Crystal record: SrMg4O5 (C2/m)

This crystal was derived from SrCa4O5 (C2/m) by replacing Ca by Mg.

How was it computed?
We optimised the atoms and lattice with plane-wave PBEsol in VASP, keeping the symmetry. We then ran the hybrid HSE06 (VASP) and r2SCAN (GPAW) on the result. For comparison we relaxed it with the machine-learned potential MACE-MPA-0.

Computing times, on virtual CPUs of a shared Intel Xeon server
Method | k-points | One run
PBEsol (VASP) | 7×7×7 | not given
r2SCAN (GPAW) | 7×7×7 | 24 min on 8 CPUs
HSE06 (VASP) | 4×4×4 | not given
RPA@r2SCAN (VASP) | n/a | not given
MACE-MPA-0 | n/a | under 1 s on 1 CPU
One run is the wall time to compute the 10-atom cell from scratch, at fixed geometry with those k-points, plus any analysis of its bands, orbitals and charges, which differs between methods. The RPA's time for a cell covers about twenty starts of its program, on the primitive cell and several k-meshes, which count as one run.

Where are the atoms?
The crystal is monoclinic, C2/m (No. 12), with a = 10.178 Å, b = 3.071 Å, c = 7.991 Å, β = 116.6°. Its sites are O 2c (0, 0, 1/2), 4i (0.2118, 0, 0.323), 4i (0.4043, 0, 0.151); Mg 4i (0.1761, 0, 0.756), 4i (0.3965, 0, 0.592); Sr 2a (0, 0, 0). Sr has 6 O at 2.41 to 2.52 Å.

What is known of its stability?
At 0 K, MACE-MPA-0 finds no imaginary vibration in a supercell of 80 atoms. The RPA's numerical error is about 5 meV per atom in a crystal with a clear gap and 15 in one without, or at times three times that, so it doesn't resolve smaller differences. In RPA@r2SCAN (VASP), at the PBEsol geometry and so with some strain energy, this crystal's formation energy from the elements is −2.911 eV/atom.

What does the calculation predict?
Property | Method and value
Band gap (eV) | PBEsol gives 3.44, HSE06 gives 5.14, r2SCAN gives 4.33
Formation energy (eV/atom) | PBEsol gives −2.685, MACE-MPA-0 gives −2.707
Volume per atom (Å³) | PBEsol gives 11.17, MACE-MPA-0 gives 11.58
Bulk modulus (GPa) | MACE-MPA-0 gives 87
Harmonic-mean electron mass (m_e) | PBEsol gives 0.343
Harmonic-mean hole mass (m_e) | PBEsol gives 0.90

In PBEsol the gap is direct; the valence edge is mainly O p; the conduction edge is mainly O s and Mg s.